Relaxed structures: V5Mo

Films of V5Mo were cut with (010), (100) or (110) faces. Each has the bulk's composition, and bare surfaces. Indices refer to the conventional cell of the ordered crystal (C2/m). On the cubic axes of the simpler crystal in which V and Mo aren't told apart, (010) is of the type {110}, (100) is of the type {211} and (110) is of the type {211}. The in-plane lattice was held at the bulk's, and all atoms relaxed.

V5Mo (C2/m), relaxed in r2SCAN:
{"group": "C2/m", "cell": {"a": 9.03, "b": 4.254, "c": 5.206, "beta": 125.14}, "sites": [["Mo", "2c", 0, 0, 0.5], ["V", "2a", 0, 0, 0], ["V", "4i", 0.1636, 0.5, 0.8255], ["V", "4i", 0.1702, 0.5, 0.3262]]}

V5Mo (C2/m), relaxed in PBEsol:
{"group": "C2/m", "cell": {"a": 8.952, "b": 4.234, "c": 5.152, "beta": 125.05}, "sites": [["Mo", "2c", 0, 0, 0.5], ["V", "2a", 0, 0, 0], ["V", "4i", 0.1642, 0.5, 0.8275], ["V", "4i", 0.1694, 0.5, 0.3273]]}

V5Mo (C2/m), relaxed in r2SCAN+rVV10:
{"group": "C2/m", "cell": {"a": 9.005, "b": 4.244, "c": 5.193, "beta": 125.14}, "sites": [["Mo", "2c", 0, 0, 0.5], ["V", "2a", 0, 0, 0], ["V", "4i", 0.1637, 0.5, 0.8257], ["V", "4i", 0.1701, 0.5, 0.3262]]}

The (010) surface of V5Mo (C2/m), 8.5 Å film, relaxed in r2SCAN:
24
Lattice="7.3829 0.0006 0 -0.0079 5.2036 0 0 0 19.3502" pbc="T T F"
Mo 3.691 0 6.539
V 6.095 0.835 6.597
V 1.196 1.731 6.622
V 6.179 3.473 6.622
V 1.28 4.369 6.597
V 3.687 2.602 6.677
V 0 0 8.598
V 2.481 0.852 8.601
V 4.928 1.759 8.61
Mo -0.004 2.602 8.615
V 2.447 3.446 8.61
V 4.894 4.352 8.601
Mo 3.691 0 10.735
V 6.142 0.844 10.741
V 1.207 1.75 10.75
V 6.168 3.454 10.75
V 1.233 4.36 10.741
V 3.687 2.602 10.752
V 0 0 12.673
V 2.491 0.871 12.728
V 4.884 4.333 12.728
V 4.975 1.768 12.753
Mo -0.004 2.602 12.811
V 2.4 3.436 12.753

The (010) surface of V5Mo (C2/m), 8.5 Å film, relaxed in PBEsol:
24
Lattice="7.3296 0.0009 0 -0.0076 5.1518 0 0 0 19.3502" pbc="T T F"
Mo 3.665 0 6.553
V 6.065 0.83 6.605
V 1.195 1.712 6.623
V 6.127 3.441 6.623
V 1.257 4.323 6.605
V 3.661 2.576 6.679
V 0 0 8.602
V 2.458 0.847 8.607
V 4.89 1.737 8.615
Mo -0.004 2.576 8.619
V 2.432 3.416 8.615
V 4.864 4.306 8.607
Mo 3.665 0 10.732
V 6.1 0.841 10.736
V 1.203 1.73 10.743
V 3.661 2.576 10.748
V 6.119 3.423 10.743
V 1.222 4.312 10.736
V 0 0 12.671
V 2.466 0.865 12.728
V 4.926 1.748 12.745
V 2.396 3.405 12.745
V 4.856 4.288 12.728
Mo -0.004 2.576 12.797

The (010) surface of V5Mo (C2/m), 8.5 Å film, relaxed in r2SCAN+rVV10:
24
Lattice="7.3641 0.0007 0 -0.0078 5.1928 0 0 0 19.3502" pbc="T T F"
Mo 3.682 0 6.541
V 6.082 0.833 6.6
V 1.195 1.729 6.621
V 6.162 3.464 6.621
V 1.274 4.361 6.6
V 3.678 2.597 6.679
V 0 0 8.602
V 2.474 0.85 8.605
V 4.915 1.755 8.614
Mo -0.004 2.596 8.618
V 2.441 3.439 8.614
V 4.883 4.343 8.605
Mo 3.682 0 10.732
V 6.127 0.843 10.736
V 1.204 1.746 10.745
V 3.678 2.597 10.748
V 6.152 3.447 10.745
V 1.229 4.351 10.736
V 0 0 12.671
V 2.483 0.868 12.729
V 4.873 4.326 12.729
V 4.96 1.765 12.751
Mo -0.004 2.596 12.81
V 2.396 3.429 12.751

The (100) surface of V5Mo (C2/m), 11.0 Å film, relaxed in r2SCAN:
18
Lattice="4.2557 0 0 0 5.2036 0 0 0 22.809" pbc="T T F"
V 0 1.701 6.722
V 0 4.146 6.652
Mo 2.128 5.155 7.711
V 2.128 2.581 7.79
V 0 0.825 8.891
V 0 3.408 8.939
V 2.128 1.742 10.234
V 2.128 4.367 10.181
V 0 0.012 11.404
Mo 0 2.614 11.404
V 2.128 0.861 12.628
V 2.128 3.485 12.575
V 0 1.819 13.87
V 0 4.402 13.918
V 2.128 2.646 15.018
Mo 2.128 0.072 15.098
V 0 3.526 16.087
V 0 1.081 16.157

The (100) surface of V5Mo (C2/m), 11.0 Å film, relaxed in PBEsol:
18
Lattice="4.2335 0 0 0 5.1518 0 0 0 22.809" pbc="T T F"
V 0 1.686 6.744
V 0 4.129 6.688
Mo 2.117 5.116 7.74
V 2.117 2.559 7.812
V 0 0.825 8.924
V 0 3.387 8.959
V 2.117 1.723 10.228
V 2.117 4.316 10.195
V 0 0.012 11.404
Mo 0 2.588 11.404
V 2.117 0.86 12.614
V 2.117 3.452 12.581
V 0 1.788 13.85
V 0 4.351 13.885
V 2.117 2.617 14.997
Mo 2.117 0.06 15.069
V 0 1.046 16.121
V 0 3.489 16.065

The (100) surface of V5Mo (C2/m), 11.0 Å film, relaxed in r2SCAN+rVV10:
18
Lattice="4.2442 0 0 0 5.1928 0 0 0 22.809" pbc="T T F"
V 0 1.706 6.72
V 0 4.145 6.653
Mo 2.122 5.152 7.716
V 2.122 2.582 7.795
V 0 0.827 8.898
V 0 3.405 8.945
V 2.122 1.74 10.234
V 2.122 4.36 10.185
V 0 0.012 11.404
Mo 0 2.608 11.404
V 2.122 0.857 12.624
V 2.122 3.477 12.575
V 0 1.812 13.864
V 0 4.39 13.911
V 2.122 2.635 15.014
Mo 2.122 0.064 15.093
V 0 3.51 16.089
V 0 1.071 16.156

The (110) surface of V5Mo (C2/m), 11.0 Å film, relaxed in r2SCAN:
18
Lattice="4.9896 0.0065 0 -2.2876 4.4406 0 0 0 22.7928" pbc="T T F"
V 0.498 0.866 6.7
V 1.939 3.075 6.662
Mo 3.208 1.165 7.723
V -0.433 3.363 7.768
V 0.958 1.537 8.906
V 2.285 3.761 8.908
V 3.652 1.858 10.205
V -0.033 4.068 10.207
Mo 0.007 0.003 11.396
V 1.358 2.226 11.396
V 2.749 0.384 12.585
V -0.936 2.594 12.588
V 0.431 0.691 13.885
V 1.758 2.915 13.886
V 3.149 1.089 15.024
Mo -0.492 3.287 15.07
V 0.777 1.377 16.131
V 2.218 3.586 16.093

The (110) surface of V5Mo (C2/m), 11.0 Å film, relaxed in PBEsol:
18
Lattice="4.9519 -0.0006 0 -2.2766 4.4033 0 0 0 22.7928" pbc="T T F"
V 0.498 0.838 6.72
V 1.883 3.038 6.695
Mo 3.176 1.145 7.742
V -0.439 3.335 7.794
V 0.938 1.52 8.934
V 2.26 3.717 8.934
V 3.621 1.844 10.207
V -0.032 4.039 10.208
Mo 0.007 0.003 11.396
V 1.345 2.204 11.396
V 2.722 0.369 12.585
V -0.932 2.564 12.586
V 0.429 0.691 13.859
V 1.751 2.888 13.859
V 3.129 1.073 14.999
Mo -0.487 3.263 15.051
V 0.806 1.37 16.098
V 2.191 3.57 16.072

The (110) surface of V5Mo (C2/m), 11.0 Å film, relaxed in r2SCAN+rVV10:
18
Lattice="4.9775 0.0077 0 -2.281 4.4301 0 0 0 22.7928" pbc="T T F"
V 0.492 0.856 6.698
V 1.927 3.061 6.663
Mo 3.196 1.156 7.727
V -0.436 3.349 7.773
V 0.953 1.531 8.912
V 2.278 3.749 8.915
V 3.641 1.853 10.207
V -0.033 4.057 10.209
Mo 0.007 0.003 11.396
V 1.355 2.221 11.396
V 2.744 0.386 12.584
V -0.931 2.59 12.586
V 0.433 0.694 13.878
V 1.758 2.912 13.881
V 3.147 1.094 15.02
Mo -0.485 3.287 15.065
V 0.784 1.382 16.13
V 2.219 3.587 16.095
